Relaxed structures: TeS

One point defect at a time was put into TeS: S vacancy (site 1 of 2); S-on-Te antisite (site 1 of 2); S-on-Te antisite (site 2 of 2). The perfect cell has 32 atoms. Its lattice was held, and the atoms relaxed.

A neutral S vacancy (site 1 of 2) in TeS (P212121), 32-atom cell, relaxed in r2SCAN+D3(BJ):
31
Lattice="-6.6356 7.487 0 -6.6356 -7.487 0 6.6356 0 10.4594" pbc="T T T"
S -3.654 -4.12 0.577
S -3.783 3.36 0.601
S -4.248 -0.565 1.121
S -10.861 -0.505 1.06
Te -8.073 -3.464 1.232
Te -7.959 4.144 1.311
Te -4.944 -2.738 1.999
Te -4.894 4.859 2.074
Te -8.321 1.097 3.218
Te -1.784 1.005 3.309
Te 1.297 0.364 4.018
Te -5.397 0.362 4.098
S -2.027 -4.165 4.237
S -2.039 3.131 4.63
S -9.555 -0.262 4.692
S -2.952 -0.416 4.753
S -5.451 4.447 5.583
S 0.786 0.994 6.291
S -6.033 0.722 6.364
Te -5.215 -4.159 6.469
Te -2.52 -4.391 6.563
Te -2.249 2.481 6.875
Te -5.077 2.936 7.194
Te -1.598 -1.25 8.345
Te -1.574 5.946 8.338
Te -4.817 -0.321 9.2
Te 1.863 -0.284 9.271
S -0.747 -3.251 9.414
S -0.54 4.113 9.516
S -0.563 -7.236 9.577
S -0.466 0.399 9.669

A neutral S vacancy (site 1 of 2) in TeS (P212121), 32-atom cell, relaxed in rVV10:
31
Lattice="-6.6688 7.3915 0 -6.6688 -7.3915 0 6.6688 0 10.4981" pbc="T T T"
S -3.829 -4.232 0.53
S -3.965 3.208 0.526
Te -8.194 -3.498 1.103
S -4.297 -0.621 1.229
Te -8.054 3.972 1.183
S -10.944 -0.538 1.254
Te -5.102 -2.851 2.023
Te -5.021 4.641 2.152
Te -8.247 0.919 3.238
Te -1.68 0.883 3.187
S -2.234 -4.192 3.993
Te -5.272 0.251 4.24
Te 1.388 0.346 4.156
S -2.135 3.141 4.292
S -2.763 -0.503 4.808
S -9.508 -0.416 4.79
S -5.743 4.368 5.677
Te -2.259 -4.088 6.46
S 0.938 1.039 6.489
S -5.859 0.635 6.564
Te -5.018 -3.987 6.685
Te -2.097 2.834 6.679
Te -4.984 2.972 7.334
Te -1.647 -1.017 8.31
Te -1.673 6.156 8.296
S -0.905 -3.212 9.267
S -0.762 4.078 9.33
Te -4.828 -0.299 9.378
Te 1.871 -0.24 9.369
S -0.609 -7.032 9.792
S -0.529 0.472 9.865

A neutral S-on-Te antisite (site 1 of 2) in TeS (P212121), 32-atom cell, relaxed in r2SCAN+D3(BJ):
32
Lattice="-6.6356 7.487 0 -6.6356 -7.487 0 6.6356 0 10.4594" pbc="T T T"
S -3.829 -4.182 0.52
S -3.877 3.402 0.546
Te -8.142 -3.437 1.1
Te -8.12 4.021 1.141
S -4.141 -0.63 1.213
S -10.945 -0.479 1.203
Te -5.037 -2.751 1.987
Te -5.052 4.849 2.014
Te -1.571 0.987 3.235
Te -8.327 1.088 3.186
S -2.482 3.07 4.02
S -2.557 -4.336 4.083
Te -5.167 0.256 4.084
S 1.847 0.118 4.44
S -2.848 -0.469 4.631
S -9.431 -0.438 4.709
S -6.141 -3.387 5.733
S 0.479 -3.288 5.745
S 1.108 0.475 6.302
Te -1.86 3.419 6.326
Te -1.852 -3.974 6.363
S -5.802 0.609 6.377
Te -4.966 2.731 7.203
Te 1.701 2.672 7.2
Te -1.719 6.393 8.418
Te -1.683 -0.911 8.475
S -0.888 -3.063 9.265
Te -4.845 -0.233 9.344
S -0.846 4.307 9.298
Te 1.867 -0.263 9.391
S -0.575 -7.045 9.832
S -0.471 0.492 9.969

A neutral S-on-Te antisite (site 1 of 2) in TeS (P212121), 32-atom cell, relaxed in rVV10:
32
Lattice="-6.6688 7.3915 0 -6.6688 -7.3915 0 6.6688 0 10.4981" pbc="T T T"
S -3.938 -4.189 0.501
S -3.978 3.298 0.511
Te -8.196 -3.413 1.068
Te -8.184 3.952 1.123
S -4.184 -0.594 1.286
S -11.053 -0.444 1.294
Te -5.117 -2.774 2.066
Te -5.119 4.709 2.095
Te -8.329 1.008 3.111
Te -1.508 0.886 3.199
S -2.54 -4.267 4.028
S -2.44 3.034 3.953
Te -5.179 0.237 4.137
S 1.874 0.098 4.472
S -9.437 -0.511 4.721
S -2.791 -0.526 4.695
S -6.087 -3.27 5.736
S 0.557 -3.187 5.739
Te -1.842 3.401 6.316
Te -1.842 -3.909 6.364
S 1.145 0.436 6.37
S -5.801 0.58 6.484
Te 1.754 2.696 7.297
Te -4.941 2.765 7.303
Te -1.727 -0.82 8.425
Te -1.774 6.386 8.386
S -0.913 -3.034 9.222
S -0.894 4.23 9.261
Te -4.88 -0.215 9.422
Te 1.859 -0.233 9.454
S -0.646 -6.887 9.9
S -0.552 0.559 10.031

A neutral S-on-Te antisite (site 2 of 2) in TeS (P212121), 32-atom cell, relaxed in r2SCAN+D3(BJ):
32
Lattice="-6.6356 7.487 0 -6.6356 -7.487 0 6.6356 0 10.4594" pbc="T T T"
S -3.782 -4.195 0.5
S -3.812 3.314 0.512
Te -8.101 -3.481 1.087
Te -8.068 3.998 1.104
S -10.803 -0.6 1.2
S -4.174 -0.619 1.17
Te -4.997 -2.761 1.959
Te -4.995 4.748 1.994
Te -8.266 1.009 3.24
Te -1.634 1.006 3.246
S -2.458 -4.345 4.051
Te -5.186 0.26 4.106
Te 1.46 0.266 4.134
S -2.427 3.139 4.079
S -9.461 -0.428 4.718
S -2.837 -0.447 4.695
S -6.094 -3.469 5.851
S 0.386 -3.277 5.897
Te -1.905 -4.004 6.362
S -5.826 0.608 6.405
S 0.864 0.773 6.421
Te -1.833 3.435 6.397
S 1.571 2.636 6.95
Te -4.994 2.698 7.281
Te -1.682 -0.938 8.472
Te -1.654 6.424 8.461
S -0.834 -3.064 9.263
Te 1.882 -0.209 9.338
S -0.77 4.316 9.274
Te -4.784 -0.248 9.364
S -0.505 -7.079 9.94
S -0.447 0.537 9.88

A neutral S-on-Te antisite (site 2 of 2) in TeS (P212121), 32-atom cell, relaxed in rVV10:
32
Lattice="-6.6688 7.3915 0 -6.6688 -7.3915 0 6.6688 0 10.4981" pbc="T T T"
S -3.894 -4.21 0.481
S -3.931 3.203 0.495
Te -8.179 -3.454 1.062
Te -8.138 3.935 1.072
S -10.9 -0.574 1.288
S -4.241 -0.596 1.255
Te -5.084 -2.802 2.045
Te -5.081 4.614 2.081
Te -8.244 0.912 3.175
Te -1.581 0.92 3.186
S -2.421 -4.28 3.98
S -2.398 3.117 4.014
Te -5.176 0.228 4.159
Te 1.499 0.243 4.184
S -2.75 -0.516 4.74
S -9.414 -0.496 4.76
S -6.048 -3.358 5.838
S 0.449 -3.175 5.888
Te -1.899 -3.946 6.348
Te -1.837 3.412 6.391
S -5.805 0.578 6.511
S 0.929 0.766 6.53
S 1.649 2.686 7.019
Te -4.973 2.739 7.388
Te -1.74 -0.858 8.424
Te -1.714 6.429 8.419
S -0.881 -3.047 9.225
S -0.814 4.255 9.228
Te -4.83 -0.227 9.433
Te 1.869 -0.183 9.407
S -0.535 0.596 9.94
S -0.588 -6.911 10.002
